Relaxed structures: Si4Ge3Sn

One point defect at a time was put into Si4Ge3Sn: Si vacancy (next to 4 Si); Si vacancy (next to 1 Ge and 3 Si). The perfect cell has 32 atoms. Its lattice was held, and the atoms relaxed.

Si4Ge3Sn (P3m1), relaxed in PBEsol (VASP):
{"group": "P3m1", "cell": {"a": 3.977, "c": 13.162}, "sites": [["Ge", "1b", "1/3", "2/3", 0.6478], ["Ge", "1b", "1/3", "2/3", 0.8362], ["Ge", "1c", "2/3", "1/3", 0.1741], ["Si", "1a", 0, 0, 0.411], ["Si", "1a", 0, 0, 0.5894], ["Si", "1a", 0, 0, 0.8948], ["Si", "1c", "2/3", "1/3", 0.3563], ["Sn", "1a", 0, 0, 0.0906]]}

Si4Ge3Sn (P3m1), relaxed in LDA (CP2K):
{"group": "P3m1", "cell": {"a": 3.937, "c": 12.991}, "sites": [["Ge", "1b", "1/3", "2/3", 0.1632], ["Ge", "1b", "1/3", "2/3", 0.3515], ["Ge", "1c", "2/3", "1/3", 0.8281], ["Si", "1a", 0, 0, 0.1041], ["Si", "1a", 0, 0, 0.4103], ["Si", "1a", 0, 0, 0.5896], ["Si", "1c", "2/3", "1/3", 0.6452], ["Sn", "1a", 0, 0, 0.9081]]}

A neutral Si vacancy (next to 4 Si) in Si4Ge3Sn (P3m1), 32-atom cell, relaxed in r2SCAN (VASP):
{"group": "P3m1", "cell": {"a": 7.973, "c": 13.176}, "sites": [["Ge", "1b", "1/3", "2/3", 0.179], ["Ge", "1c", "2/3", "1/3", 0.6528], ["Ge", "1c", "2/3", "1/3", 0.8413], ["Ge", "3d", 0.1662, 0.3325, 0.649], ["Ge", "3d", 0.167, 0.3341, 0.8382], ["Ge", "3d", 0.3301, 0.165, 0.1828], ["Si", "1a", 0, 0, 0.4373], ["Si", "1a", 0, 0, 0.898], ["Si", "1b", "1/3", "2/3", 0.3615], ["Si", "3d", 0.3257, 0.1629, 0.3662], ["Si", "3d", 0.5001, 0.0001, 0.8999], ["Si", "3d", 0.5003, 0.0005, 0.593], ["Si", "3d", 0.5007, 0.0014, 0.4153], ["Sn", "1a", 0, 0, 0.0947], ["Sn", "3d", 0.5013, 0.0025, 0.0972]]}

A neutral Si vacancy (next to 4 Si) in Si4Ge3Sn (P3m1), 32-atom cell, relaxed in PBEsol (VASP):
{"group": "P3m1", "cell": {"a": 7.954, "c": 13.162}, "sites": [["Ge", "1b", "1/3", "2/3", 0.1799], ["Ge", "1c", "2/3", "1/3", 0.6501], ["Ge", "1c", "2/3", "1/3", 0.8389], ["Ge", "3d", 0.157, 0.3139, 0.6436], ["Ge", "3d", 0.1659, 0.3318, 0.835], ["Ge", "3d", 0.3288, 0.1644, 0.1856], ["Si", "1a", 0, 0, 0.4488], ["Si", "1a", 0, 0, 0.8978], ["Si", "1b", "1/3", "2/3", 0.3628], ["Si", "3d", 0.0003, 0.5001, 0.8972], ["Si", "3d", 0.0027, 0.5014, 0.595], ["Si", "3d", 0.3238, 0.1619, 0.37], ["Si", "3d", 0.5008, 0.0015, 0.4169], ["Sn", "1a", 0, 0, 0.0938], ["Sn", "3d", 0.5017, 0.0033, 0.0957]]}

A neutral Si vacancy (next to 4 Si) in Si4Ge3Sn (P3m1), 32-atom cell, relaxed in LDA (CP2K):
{"group": "P3m1", "cell": {"a": 7.875, "c": 12.991}, "sites": [["Ge", "1b", "1/3", "2/3", 0.1782], ["Ge", "1c", "2/3", "1/3", 0.6516], ["Ge", "1c", "2/3", "1/3", 0.8402], ["Ge", "3d", 0.1594, 0.3188, 0.6456], ["Ge", "3d", 0.1662, 0.3323, 0.8364], ["Ge", "3d", 0.3293, 0.1646, 0.183], ["Si", "1a", 0, 0, 0.4452], ["Si", "1a", 0, 0, 0.8986], ["Si", "1b", "1/3", "2/3", 0.3617], ["Si", "3d", 0.0002, 0.5001, 0.8987], ["Si", "3d", 0.0017, 0.5008, 0.5949], ["Si", "3d", 0.3243, 0.1622, 0.368], ["Si", "3d", 0.5008, 0.0016, 0.4162], ["Sn", "1a", 0, 0, 0.0948], ["Sn", "3d", 0.5014, 0.0027, 0.0969]]}

A neutral Si vacancy (next to 1 Ge and 3 Si) in Si4Ge3Sn (P3m1), 32-atom cell, relaxed in r2SCAN (VASP):
{"group": "P3m1", "cell": {"a": 7.973, "c": 13.176}, "sites": [["Ge", "1b", "1/3", "2/3", 0.3426], ["Ge", "1c", "2/3", "1/3", 0.6443], ["Ge", "1c", "2/3", "1/3", 0.8377], ["Ge", "3d", 0.1668, 0.3336, 0.641], ["Ge", "3d", 0.1669, 0.3339, 0.8302], ["Ge", "3d", 0.3411, 0.1705, 0.1643], ["Si", "1a", 0, 0, 0.4037], ["Si", "1a", 0, 0, 0.5824], ["Si", "1a", 0, 0, 0.8896], ["Si", "3d", 0.0035, 0.5017, 0.8925], ["Si", "3d", 0.3328, 0.1664, 0.3473], ["Si", "3d", 0.5, 0, 0.5823], ["Si", "3d", 0.5016, 0.0032, 0.4025], ["Sn", "1a", 0, 0, 0.0872], ["Sn", "3d", 0.0503, 0.5251, 0.0919]]}

A neutral Si vacancy (next to 1 Ge and 3 Si) in Si4Ge3Sn (P3m1), 32-atom cell, relaxed in PBEsol (VASP):
{"group": "P3m1", "cell": {"a": 7.954, "c": 13.162}, "sites": [["Ge", "1b", "1/3", "2/3", 0.3322], ["Ge", "1c", "2/3", "1/3", 0.6443], ["Ge", "1c", "2/3", "1/3", 0.8383], ["Ge", "3d", 0.1671, 0.3341, 0.6412], ["Ge", "3d", 0.1673, 0.3347, 0.8306], ["Ge", "3d", 0.3444, 0.1722, 0.1648], ["Si", "1a", 0, 0, 0.4034], ["Si", "1a", 0, 0, 0.5828], ["Si", "1a", 0, 0, 0.8895], ["Si", "3d", 0, 0.5, 0.582], ["Si", "3d", 0.0005, 0.5002, 0.4016], ["Si", "3d", 0.0034, 0.5017, 0.8938], ["Si", "3d", 0.3339, 0.1669, 0.3481], ["Sn", "1a", 0, 0, 0.0869], ["Sn", "3d", 0.0598, 0.5299, 0.0934]]}

A neutral Si vacancy (next to 1 Ge and 3 Si) in Si4Ge3Sn (P3m1), 32-atom cell, relaxed in LDA (CP2K):
{"group": "P3m1", "cell": {"a": 7.875, "c": 12.991}, "sites": [["Ge", "1b", "1/3", "2/3", 0.336], ["Ge", "1c", "2/3", "1/3", 0.6448], ["Ge", "1c", "2/3", "1/3", 0.8388], ["Ge", "3d", 0.167, 0.334, 0.6417], ["Ge", "3d", 0.1671, 0.3343, 0.8308], ["Ge", "3d", 0.3409, 0.1704, 0.1631], ["Si", "1a", 0, 0, 0.4036], ["Si", "1a", 0, 0, 0.5833], ["Si", "1a", 0, 0, 0.8901], ["Si", "3d", 0.0002, 0.5001, 0.5824], ["Si", "3d", 0.0037, 0.5019, 0.894], ["Si", "3d", 0.333, 0.1665, 0.3468], ["Si", "3d", 0.5006, 0.0012, 0.4013], ["Sn", "1a", 0, 0, 0.0873], ["Sn", "3d", 0.0528, 0.5264, 0.0931]]}
